Relaxed structures: Ga3AlAs2Sb2

One point defect at a time was put into Ga3AlAs2Sb2: Ga-on-Al antisite; Ga vacancy (site 2 of 2). The perfect cell has 32 atoms. Its lattice was held, and the atoms relaxed.

Ga3AlAs2Sb2 (C2), relaxed in r2SCAN:
{"group": "C2", "cell": {"a": 13.176, "b": 5.913, "c": 5.911, "beta": 116.62}, "sites": [["Al", "2b", 0, 0.5268, 0.5], ["As", "4c", 0.1252, 0.7502, 0.3749], ["Ga", "2a", 0, 0.975, 0], ["Ga", "4c", 0.25, 0.4996, 0.274], ["Sb", "4c", 0.1248, 0.2492, 0.8755]]}

Ga3AlAs2Sb2 (C2), relaxed in PBEsol:
{"group": "C2", "cell": {"a": 13.141, "b": 5.898, "c": 5.897, "beta": 116.64}, "sites": [["Al", "2b", 0, 0.5268, 0.5], ["As", "4c", 0.1254, 0.7505, 0.3748], ["Ga", "2a", 0, 0.9747, 0], ["Ga", "4c", 0.25, 0.9997, 0.7259], ["Sb", "4c", 0.1249, 0.249, 0.8758]]}

A neutral Ga-on-Al antisite in Ga3AlAs2Sb2 (C2), 32-atom cell, relaxed in r2SCAN:
32
Lattice="-2.6448 -5.9127 5.2859 2.6448 -5.9127 -5.2859 7.8923 0 10.5506" pbc="T T T"
Al 1.322 -3.116 -2.643
Ga 3.895 -5.913 -1.201
As 1.984 -4.435 -0.66
Ga 0.004 -5.766 0.001
As 4.61 -7.393 0.65
Ga 2.699 -8.87 1.187
Ga 2.702 -2.951 1.19
Sb 0.658 -7.389 1.978
Sb 0.656 -1.474 1.974
Al 5.269 -6.071 2.632
Al -1.322 -3.116 2.643
Sb 3.292 -10.344 3.298
Sb 3.29 -4.43 3.3
Ga 1.25 -5.91 4.09
As 5.927 -7.393 4.615
As -0.666 -4.438 4.624
Ga 3.949 -8.721 5.276
Ga 3.944 -2.809 5.274
As 1.971 -7.39 5.938
As 8.553 -4.435 5.925
Ga 6.642 -5.913 6.466
Sb 4.602 -10.342 7.251
Sb 4.6 -4.432 7.253
Ga 2.624 -6.056 7.918
Sb 7.237 -7.387 8.577
Sb 7.234 -1.476 8.572
Ga 5.191 -8.863 9.36
Ga 5.193 -2.958 9.364
As 3.277 -7.39 9.898
Ga 7.889 -11.679 10.549
As 5.914 -4.438 11.212
Ga 3.998 -5.91 11.747

A neutral Ga-on-Al antisite in Ga3AlAs2Sb2 (C2), 32-atom cell, relaxed in PBEsol:
32
Lattice="-2.6378 -5.8982 5.2736 2.6378 -5.8982 -5.2736 7.869 0 10.525" pbc="T T T"
Al 1.319 -3.109 -2.637
Ga 3.884 -5.899 -1.199
As 1.98 -4.425 -0.656
Ga 0.005 -5.75 0.002
As 4.596 -7.376 0.645
Ga 2.692 -8.849 1.184
Ga 2.695 -2.943 1.187
Sb 0.658 -7.37 1.973
Sb 0.654 -1.469 1.967
Al 5.253 -6.057 2.626
Al -1.319 -3.108 2.637
Sb 3.283 -10.318 3.29
Sb 3.279 -4.418 3.293
Ga 1.246 -5.897 4.081
As 5.911 -7.376 4.606
As -0.664 -4.429 4.616
Ga 3.937 -8.699 5.263
Ga 3.932 -2.801 5.262
As 1.965 -7.371 5.924
As 8.527 -4.425 5.907
Ga 6.622 -5.899 6.451
Sb 4.59 -10.316 7.232
Sb 4.586 -4.42 7.235
Ga 2.616 -6.041 7.899
Sb 7.215 -7.367 8.558
Sb 7.211 -1.472 8.552
Ga 5.174 -8.841 9.338
Ga 5.177 -2.951 9.341
As 3.266 -7.371 9.874
Ga 7.864 -11.648 10.523
As 5.895 -4.429 11.183
Ga 3.985 -5.897 11.718

A neutral Ga vacancy (site 2 of 2) in Ga3AlAs2Sb2 (C2), 32-atom cell, relaxed in r2SCAN:
31
Lattice="-2.6448 -5.9127 5.2859 2.6448 -5.9127 -5.2859 7.8923 0 10.5506" pbc="T T T"
Ga 3.939 -5.972 -1.179
As 2.011 -4.446 -0.672
As 4.692 -7.49 0.674
Ga 2.698 -8.873 1.184
Ga 2.7 -2.958 1.187
Sb 0.655 -7.357 1.938
Sb 0.65 -1.441 1.948
Al 5.308 -6.173 2.689
Sb 3.319 -10.374 3.277
Sb 3.322 -4.473 3.28
Ga 1.204 -5.858 4.059
As -0.736 -4.343 4.575
As 5.956 -7.375 4.725
Ga 3.98 -8.723 5.238
Ga 4.065 -2.974 5.323
As 1.96 -7.387 5.898
As 8.474 -4.435 5.956
Sb 4.568 -10.333 7.271
Sb 4.865 -4.685 7.337
Al 9.095 -8.867 7.858
Al 2.674 -6.13 7.922
Al 9.222 -3.114 7.876
Sb 7.007 -7.081 8.379
Sb 7.236 -1.479 8.612
Ga 5.232 -8.853 9.386
Ga 5.152 -2.96 9.374
As 3.289 -7.423 9.939
Ga 7.848 -5.725 10.507
Ga 7.826 -11.597 10.561
As 5.876 -4.401 11.245
Ga 3.974 -5.911 11.793

A neutral Ga vacancy (site 2 of 2) in Ga3AlAs2Sb2 (C2), 32-atom cell, relaxed in PBEsol:
31
Lattice="-2.6378 -5.8982 5.2736 2.6378 -5.8982 -5.2736 7.869 0 10.525" pbc="T T T"
Ga 3.944 -5.953 -1.159
As 2.007 -4.44 -0.673
As 4.69 -7.471 0.693
Ga 2.69 -8.851 1.182
Ga 2.692 -2.951 1.182
Sb 0.639 -7.345 1.919
Sb 0.651 -1.435 1.954
Al 5.3 -6.16 2.721
Sb 3.326 -10.338 3.275
Sb 3.304 -4.461 3.275
Ga 1.181 -5.848 4.043
As -0.755 -4.338 4.571
As 5.969 -7.306 4.803
Ga 3.983 -8.682 5.23
Ga 4.059 -2.958 5.307
As 1.954 -7.365 5.879
As 8.36 -4.482 5.961
Sb 4.553 -10.302 7.259
Sb 4.901 -4.683 7.28
Al 9.063 -8.852 7.836
Al 9.183 -3.127 7.841
Al 2.69 -6.098 7.891
Sb 6.986 -7.047 8.291
Sb 7.211 -1.48 8.597
Ga 5.113 -2.953 9.331
Ga 5.25 -8.829 9.367
As 3.298 -7.403 9.906
Ga 7.822 -5.726 10.452
Ga 7.772 -11.568 10.554
As 5.859 -4.395 11.196
Ga 3.963 -5.897 11.765
